Relaxed structures: GaBPSb

Biaxial strain was applied to GaBPSb in the (0001) plane. Positive strain is tensile. Indices refer to the conventional cell of the ordered crystal (P3m1). The atoms and the rest of the lattice relaxed, so that the only stress is the imposed one.

GaBPSb (P3m1), +1.5% biaxial strain in the (0001) plane, relaxed in PBEsol (Quantum ESPRESSO) (doubtful):
{"group": "P3m1", "cell": {"a": 3.793, "c": 6.242}, "sites": [["B", "1a", 0, 0, 0.0247], ["Ga", "1b", "1/3", "2/3", 0.4793], ["P", "1a", 0, 0, 0.3429], ["Sb", "1b", "1/3", "2/3", 0.9012]]}

GaBPSb (P3m1), +1.5% biaxial strain in the (0001) plane, relaxed in r2SCAN (VASP):
{"group": "P3m1", "cell": {"a": 3.813, "c": 6.275}, "sites": [["B", "1a", 0, 0, 0.0257], ["Ga", "1b", "1/3", "2/3", 0.4786], ["P", "1a", 0, 0, 0.3433], ["Sb", "1b", "1/3", "2/3", 0.9004]]}

GaBPSb (P3m1), +3% biaxial strain in the (0001) plane, relaxed in r2SCAN (VASP):
{"group": "P3m1", "cell": {"a": 3.87, "c": 6.259}, "sites": [["B", "1a", 0, 0, 0.0254], ["Ga", "1b", "1/3", "2/3", 0.4774], ["P", "1a", 0, 0, 0.3444], ["Sb", "1b", "1/3", "2/3", 0.9008]]}

GaBPSb (P3m1), +4.5% biaxial strain in the (0001) plane, relaxed in PBEsol (Quantum ESPRESSO) (doubtful):
{"group": "P3m1", "cell": {"a": 3.905, "c": 6.21}, "sites": [["B", "1a", 0, 0, 0.024], ["Ga", "1b", "1/3", "2/3", 0.4767], ["P", "1a", 0, 0, 0.3451], ["Sb", "1b", "1/3", "2/3", 0.9022]]}

GaBPSb (P3m1), +4.5% biaxial strain in the (0001) plane, relaxed in r2SCAN (VASP):
{"group": "P3m1", "cell": {"a": 3.926, "c": 6.248}, "sites": [["B", "1a", 0, 0, 0.0251], ["Ga", "1b", "1/3", "2/3", 0.4765], ["P", "1a", 0, 0, 0.3453], ["Sb", "1b", "1/3", "2/3", 0.9011]]}

GaBPSb (P3m1), +4.5% biaxial strain in the (0001) plane, other dimensions held, relaxed in PBEsol (Quantum ESPRESSO) (doubtful):
{"group": "P3m1", "cell": {"a": 3.905, "c": 6.262}, "sites": [["B", "1a", 0, 0, 0.0247], ["Ga", "1b", "1/3", "2/3", 0.4769], ["P", "1a", 0, 0, 0.3442], ["Sb", "1b", "1/3", "2/3", 0.9022]]}

GaBPSb (P3m1), +4.5% biaxial strain in the (0001) plane, other dimensions held, relaxed in r2SCAN (VASP):
{"group": "P3m1", "cell": {"a": 3.926, "c": 6.292}, "sites": [["B", "1a", 0, 0, 0.0257], ["Ga", "1b", "1/3", "2/3", 0.4765], ["P", "1a", 0, 0, 0.3446], ["Sb", "1b", "1/3", "2/3", 0.9012]]}
